Relaxed structures: RuCuAl4

One point defect at a time was put into RuCuAl4: Ru-on-Al antisite; B interstitial. The perfect cell has 24 atoms. Its lattice was held, and the atoms relaxed.

A neutral Ru-on-Al antisite in RuCuAl4 (P4/mmm), 24-atom cell, relaxed in PBEsol (VASP):
24
Lattice="4.2702 4.2702 5.3906 -4.2702 4.2702 -5.3906 -4.2702 4.2702 5.3906" pbc="T T T"
Al -2.135 4.27 -1.551
Al -4.349 6.42 -1.378
Cu -4.218 4.27 0.027
Cu -0.052 4.27 0.027
Cu -4.109 8.54 0.009
Cu -0.161 8.54 0.009
Ru -6.405 8.54 1.13
Al 0.554 2.051 1.384
Al -2.135 4.27 1.41
Al -4.825 6.489 1.384
Al 0.554 6.489 1.384
Al -2.135 8.54 1.43
Ru 0.015 4.27 2.685
Ru -4.221 8.54 2.762
Ru -0.049 8.54 2.762
Al 2.135 4.27 4.013
Al -4.191 6.39 4.013
Al -0.079 6.39 4.013
Al -4.191 10.691 4.013
Al -2.135 4.27 4.085
Al -2.135 8.54 4.083
Al -0.554 6.322 6.775
Al -2.135 8.54 6.754
Ru -0.015 8.54 8.076

A neutral B interstitial in RuCuAl4 (P4/mmm), 24-atom cell, relaxed in PBEsol (VASP):
{"group": "I4/mmm", "cell": {"a": 8.54, "c": 10.781}, "sites": [["Al", "16n", 0, 0.2278, 0.1257], ["Al", "16n", 0, 0.2599, 0.3702], ["B", "2a", 0, 0, 0], ["Cu", "8h", 0.2416, 0.2416, 0.5], ["Ru", "8f", 0.25, 0.25, 0.25]]}
